Relaxed structures: ZnS

The amount of P in ZnS was varied, by putting it in place of one S atom in cells of 36, 16 and 8 atoms. In each cell the atoms and the lattice relaxed.

P substituting for S in ZnS (P63mc), 5.56% P, spin-polarized, relaxed in PBE (VASP):
{"group": "R3m", "cell": {"a": 11.523, "c": 19.008}, "sites": [["P", "3a", 0, 0, 0.9871], ["S", "3a", 0, 0, 0.3205], ["S", "3a", 0, 0, 0.6528], ["S", "9b", 0.1099, 0.5549, 0.4852], ["S", "9b", 0.1108, 0.5554, 0.1532], ["S", "9b", 0.1111, 0.2222, 0.1544], ["S", "18c", 0.0006, 0.3335, 0.9864], ["Zn", "3a", 0, 0, 0.1084], ["Zn", "3a", 0, 0, 0.4451], ["Zn", "3a", 0, 0, 0.7776], ["Zn", "9b", 0.1092, 0.2183, 0.9432], ["Zn", "9b", 0.1106, 0.5553, 0.2779], ["Zn", "9b", 0.1111, 0.2221, 0.2779], ["Zn", "18c", 0.0004, 0.3347, 0.7775]]}

P substituting for S in ZnS (P63mc), 12.5% P, spin-polarized, relaxed in PBE (VASP):
16
Lattice="-3.3127 -6.3601 1.916 3.3157 -6.3601 -1.9109 0.0127 -0.0031 7.6759" pbc="T T T"
Zn 2.196 -6.353 0.011
S -1.114 -10.342 1.926
Zn 1.11 -9.562 1.923
S 1.11 -7.197 1.922
Zn -1.089 -6.353 1.907
S -1.09 -3.982 1.91
Zn 1.129 -3.143 1.955
S -2.209 -7.135 3.828
Zn 2.214 -6.322 3.834
Zn 1.14 -3.169 5.739
P -1.099 -10.366 5.751
Zn 1.088 -9.529 5.773
S 1.124 -7.171 5.763
Zn -1.092 -6.363 5.763
S -1.092 -3.988 5.763
S -2.199 -7.171 7.682

P substituting for S in ZnS (P63mc), 25% P, relaxed in PBE (VASP):
8
Lattice="3.289 0 -1.8989 -3.289 0 -1.8989 0 12.9275 0" pbc="T T T"
P -1.096 2.345 -1.899
Zn 1.096 3.335 -1.899
S 1.096 5.683 -1.899
Zn -1.096 6.52 -1.899
S -1.096 8.866 -1.899
Zn 1.096 9.7 -1.899
S 1.096 12.04 -1.899
Zn -1.096 12.917 -1.899

P substituting for S in ZnS (P63mc), 25% P, relaxed in AM05 (Quantum ESPRESSO):
8
Lattice="3.2316 0 -1.8658 -3.2316 0 -1.8658 0 12.731 0" pbc="T T T"
P -1.077 2.31 -1.866
Zn 1.077 3.287 -1.866
S 1.077 5.593 -1.866
Zn -1.077 6.422 -1.866
S -1.077 8.728 -1.866
Zn 1.077 9.554 -1.866
S 1.077 11.855 -1.866
Zn -1.077 12.722 -1.866

P substituting for S in ZnS (P63mc), 25% P, relaxed in r2SCAN (VASP):
8
Lattice="3.2534 0 -1.8783 -3.2534 0 -1.8783 0 12.8138 0" pbc="T T T"
P -1.084 2.325 -1.878
Zn 1.084 3.314 -1.878
S 1.084 5.632 -1.878
Zn -1.084 6.465 -1.878
S -1.084 8.783 -1.878
Zn 1.084 9.613 -1.878
S 1.084 11.929 -1.878
Zn -1.084 12.804 -1.878
